Relaxed structures: Ti3Al

In Ti3Al, one Al atom in 12 was replaced by Cu or Hg. All runs used one cell of 48 atoms, in which the atoms and the lattice relaxed.

Cu substituting for Al in Ti3Al (P63/mmc), 1 in 12, spin-polarized, relaxed in r2SCAN:
{"group": "P-62m", "cell": {"a": 9.932, "c": 9.29}, "sites": [["Al", "1b", 0, 0, 0.5], ["Al", "2c", "1/3", "2/3", 0], ["Al", "2d", "1/3", "2/3", 0.5], ["Al", "6i", 0, 0.3337, 0.2508], ["Cu", "1a", 0, 0, 0], ["Ti", "3f", 0, 0.4991, 0], ["Ti", "3g", 0, 0.4969, 0.5], ["Ti", "6i", 0, 0.839, 0.2502], ["Ti", "6j", 0.1609, 0.3314, 0], ["Ti", "6k", 0.1639, 0.3325, 0.5], ["Ti", "12l", 0.1701, 0.6686, 0.2501]]}

Cu substituting for Al in Ti3Al (P63/mmc), 1 in 12, spin-polarized, relaxed in PBEsol (doubtful):
{"group": "P-62m", "cell": {"a": 9.831, "c": 9.202}, "sites": [["Al", "1a", 0, 0, 0], ["Al", "2c", "1/3", "2/3", 0], ["Al", "2d", "1/3", "2/3", 0.5], ["Al", "6i", 0, 0.333, 0.2499], ["Cu", "1b", 0, 0, 0.5], ["Ti", "3f", 0, 0.4962, 0], ["Ti", "3g", 0, 0.4963, 0.5], ["Ti", "6i", 0, 0.8382, 0.2508], ["Ti", "6j", 0.1642, 0.3327, 0], ["Ti", "6k", 0.1626, 0.3324, 0.5], ["Ti", "12l", 0.1688, 0.6669, 0.2503]]}

Cu substituting for Al in Ti3Al (P63/mmc), 1 in 12, spin-polarized, relaxed in r2SCAN+rVV10:
{"group": "P-62m", "cell": {"a": 9.91, "c": 9.266}, "sites": [["Al", "1a", 0, 0, 0], ["Al", "2c", "1/3", "2/3", 0], ["Al", "2d", "1/3", "2/3", 0.5], ["Al", "6i", 0, 0.3337, 0.2493], ["Cu", "1b", 0, 0, 0.5], ["Ti", "3f", 0, 0.4969, 0], ["Ti", "3g", 0, 0.4991, 0.5], ["Ti", "6i", 0, 0.8389, 0.2499], ["Ti", "6j", 0.164, 0.3325, 0], ["Ti", "6k", 0.161, 0.3314, 0.5], ["Ti", "12l", 0.1699, 0.6685, 0.2499]]}

Hg substituting for Al in Ti3Al (P63/mmc), 1 in 12, relaxed in r2SCAN:
{"group": "P-62m", "cell": {"a": 9.975, "c": 9.281}, "sites": [["Al", "1a", 0, 0, 0], ["Al", "2c", "1/3", "2/3", 0], ["Al", "2d", "1/3", "2/3", 0.5], ["Al", "6i", 0, 0.3329, 0.2499], ["Hg", "1b", 0, 0, 0.5], ["Ti", "3f", 0, 0.4968, 0], ["Ti", "3g", 0, 0.4968, 0.5], ["Ti", "6i", 0, 0.8341, 0.2457], ["Ti", "6j", 0.164, 0.3343, 0], ["Ti", "6k", 0.1656, 0.3384, 0.5], ["Ti", "12l", 0.1697, 0.6663, 0.2495]]}

Hg substituting for Al in Ti3Al (P63/mmc), 1 in 12, relaxed in PBEsol:
{"group": "P-62m", "cell": {"a": 9.872, "c": 9.23}, "sites": [["Al", "1a", 0, 0, 0], ["Al", "2c", "1/3", "2/3", 0], ["Al", "2d", "1/3", "2/3", 0.5], ["Al", "6i", 0, 0.667, 0.2499], ["Hg", "1b", 0, 0, 0.5], ["Ti", "3f", 0, 0.503, 0], ["Ti", "3g", 0, 0.5028, 0.5], ["Ti", "6i", 0, 0.1663, 0.2458], ["Ti", "6j", 0.1642, 0.8304, 0], ["Ti", "6k", 0.166, 0.8277, 0.5], ["Ti", "12l", 0.1693, 0.5029, 0.2494]]}

Hg substituting for Al in Ti3Al (P63/mmc), 1 in 12, relaxed in r2SCAN+rVV10:
{"group": "P-62m", "cell": {"a": 9.95, "c": 9.258}, "sites": [["Al", "1b", 0, 0, 0.5], ["Al", "2c", "1/3", "2/3", 0], ["Al", "2d", "1/3", "2/3", 0.5], ["Al", "6i", 0, 0.3329, 0.2501], ["Hg", "1a", 0, 0, 0], ["Ti", "3f", 0, 0.4969, 0], ["Ti", "3g", 0, 0.4968, 0.5], ["Ti", "6i", 0, 0.8342, 0.2542], ["Ti", "6j", 0.1655, 0.3382, 0], ["Ti", "6k", 0.164, 0.3343, 0.5], ["Ti", "12l", 0.1696, 0.6663, 0.2505]]}
